Relaxed structures: CaLa2In9

One point defect at a time was put into CaLa2In9: In vacancy (site 1 of 4); In vacancy (site 2 of 4); La vacancy. The perfect cell has 24 atoms. Its lattice was held, and the atoms relaxed.

CaLa2In9 (P4/mmm), relaxed in r2SCAN:
{"group": "P4/mmm", "cell": {"a": 4.739, "c": 14.289}, "sites": [["Ca", "1a", 0, 0, 0], ["In", "1c", 0.5, 0.5, 0], ["In", "2e", 0, 0.5, 0.5], ["In", "2h", 0.5, 0.5, 0.3354], ["In", "4i", 0, 0.5, 0.1611], ["La", "2g", 0, 0, 0.3309]]}

CaLa2In9 (P4/mmm), relaxed in PBEsol:
{"group": "P4/mmm", "cell": {"a": 4.681, "c": 14.106}, "sites": [["Ca", "1a", 0, 0, 0], ["In", "1c", 0.5, 0.5, 0], ["In", "2e", 0, 0.5, 0.5], ["In", "2h", 0.5, 0.5, 0.3348], ["In", "4i", 0, 0.5, 0.162], ["La", "2g", 0, 0, 0.3311]]}

A neutral In vacancy (site 1 of 4) in CaLa2In9 (P4/mmm), 24-atom cell, relaxed in r2SCAN:
{"group": "I4/mmm", "cell": {"a": 6.701, "c": 28.578}, "sites": [["Ca", "4c", 0, 0.5, 0], ["In", "2b", 0, 0, 0.5], ["In", "4e", 0, 0, 0.1689], ["In", "4e", 0, 0, 0.3411], ["In", "8f", 0.25, 0.25, 0.25], ["In", "16m", 0.2416, 0.2416, 0.0812], ["La", "8g", 0, 0.5, 0.1665]]}

A neutral In vacancy (site 1 of 4) in CaLa2In9 (P4/mmm), 24-atom cell, relaxed in PBEsol:
{"group": "I4/mmm", "cell": {"a": 6.62, "c": 28.213}, "sites": [["Ca", "4c", 0, 0.5, 0], ["In", "2b", 0, 0, 0.5], ["In", "4e", 0, 0, 0.1687], ["In", "4e", 0, 0, 0.3386], ["In", "8f", 0.25, 0.25, 0.25], ["In", "16m", 0.2435, 0.2435, 0.0813], ["La", "8g", 0, 0.5, 0.1663]]}

A neutral In vacancy (site 2 of 4) in CaLa2In9 (P4/mmm), 24-atom cell, relaxed in r2SCAN:
{"group": "Fmmm", "cell": {"a": 9.477, "b": 9.477, "c": 28.578}, "sites": [["Ca", "8d", 0.25, 0, 0.25], ["In", "4b", 0, 0, 0.5], ["In", "8c", 0, 0.25, 0.25], ["In", "8e", 0.25, 0.25, 0], ["In", "8i", 0, 0, 0.1681], ["In", "8i", 0, 0, 0.332], ["In", "16j", 0.25, 0.25, 0.1683], ["In", "16m", 0, 0.2464, 0.0791], ["La", "16n", 0.2487, 0, 0.416]]}

A neutral In vacancy (site 2 of 4) in CaLa2In9 (P4/mmm), 24-atom cell, relaxed in PBEsol:
{"group": "Fmmm", "cell": {"a": 9.362, "b": 9.362, "c": 28.213}, "sites": [["Ca", "8d", 0.25, 0, 0.25], ["In", "4b", 0, 0, 0.5], ["In", "8c", 0, 0.25, 0.25], ["In", "8e", 0.25, 0.25, 0], ["In", "8i", 0, 0, 0.1677], ["In", "8i", 0, 0, 0.3324], ["In", "16j", 0.25, 0.25, 0.1679], ["In", "16m", 0, 0.2472, 0.08], ["La", "16n", 0.2491, 0, 0.4162]]}

A neutral La vacancy in CaLa2In9 (P4/mmm), 24-atom cell, relaxed in r2SCAN:
{"group": "I4mm", "cell": {"a": 6.701, "c": 28.578}, "sites": [["Ca", "2a", 0, 0, 0.0004], ["Ca", "2a", 0, 0, 0.5033], ["In", "4b", 0, 0.5, 0.1675], ["In", "4b", 0, 0.5, 0.3314], ["In", "4b", 0, 0.5, 0.4994], ["In", "8c", 0.2367, 0.2367, 0.0861], ["In", "8c", 0.2408, 0.2408, 0.2453], ["In", "8c", 0.249, 0.249, 0.4193], ["La", "2a", 0, 0, 0.3333], ["La", "2a", 0, 0, 0.6647], ["La", "2a", 0, 0, 0.8328]]}

A neutral La vacancy in CaLa2In9 (P4/mmm), 24-atom cell, relaxed in PBEsol:
{"group": "I4mm", "cell": {"a": 6.62, "c": 28.213}, "sites": [["Ca", "2a", 0, 0, 0.0004], ["Ca", "2a", 0, 0, 0.5028], ["In", "4b", 0, 0.5, 0.1674], ["In", "4b", 0, 0.5, 0.3317], ["In", "4b", 0, 0.5, 0.4998], ["In", "8c", 0.238, 0.238, 0.086], ["In", "8c", 0.2416, 0.2416, 0.2457], ["In", "8c", 0.2495, 0.2495, 0.4188], ["La", "2a", 0, 0, 0.3333], ["La", "2a", 0, 0, 0.6649], ["La", "2a", 0, 0, 0.8326]]}
